Relaxed structures: Ba2TiSnO6

In Ba2TiSnO6, one Ti atom in 4 was replaced by V or Fe. All runs used one cell of 40 atoms, in which the atoms and the lattice relaxed.

V substituting for Ti in Ba2TiSnO6 (Pmm2), 1 in 4, spin-polarized, relaxed in PBE:
{"group": "Fmm2", "cell": {"a": 16.288, "b": 16.388, "c": 8.346}, "sites": [["Ba", "16e", 0.122, 0.1251, 0.0042], ["Ba", "16e", 0.1222, 0.1251, 0.5044], ["O", "4a", 0, 0, 0.4727], ["O", "4a", 0, 0, 0.9908], ["O", "8b", 0.25, 0.25, 0.4988], ["O", "8c", 0, 0.1226, 0.745], ["O", "8c", 0, 0.1261, 0.2458], ["O", "8c", 0, 0.2499, 0.4843], ["O", "8d", 0.1203, 0, 0.7447], ["O", "8d", 0.1204, 0, 0.2415], ["O", "8d", 0.249, 0, 0.4985], ["O", "16e", 0.1205, 0.2494, 0.7441], ["O", "16e", 0.25, 0.125, 0.7491], ["Sn", "8b", 0.25, 0.25, 0.2497], ["Sn", "8d", 0.2496, 0, 0.2493], ["Ti", "4a", 0, 0, 0.7738], ["Ti", "8c", 0, 0.2476, 0.2664], ["V", "4a", 0, 0, 0.2671]]}

Fe substituting for Ti in Ba2TiSnO6 (Pmm2), 1 in 4, spin-polarized, relaxed in PBE:
{"group": "Fmm2", "cell": {"a": 16.203, "b": 16.613, "c": 8.312}, "sites": [["Ba", "16e", 0.1201, 0.1234, 0.505], ["Ba", "16e", 0.1222, 0.1272, 0.0025], ["Fe", "4a", 0, 0, 0.2516], ["O", "4a", 0, 0, 0.0032], ["O", "4a", 0, 0, 0.4625], ["O", "8b", 0.25, 0.25, 0.4989], ["O", "8c", 0, 0.1166, 0.7468], ["O", "8c", 0, 0.1357, 0.2419], ["O", "8c", 0, 0.2496, 0.4859], ["O", "8d", 0.1156, 0, 0.2394], ["O", "8d", 0.1215, 0, 0.7498], ["O", "8d", 0.2475, 0, 0.5], ["O", "16e", 0.1213, 0.2442, 0.7442], ["O", "16e", 0.2451, 0.1242, 0.2499], ["Sn", "8b", 0.25, 0.25, 0.2496], ["Sn", "8d", 0.2496, 0, 0.2506], ["Ti", "4a", 0, 0, 0.7813], ["Ti", "8c", 0, 0.2464, 0.2647]]}
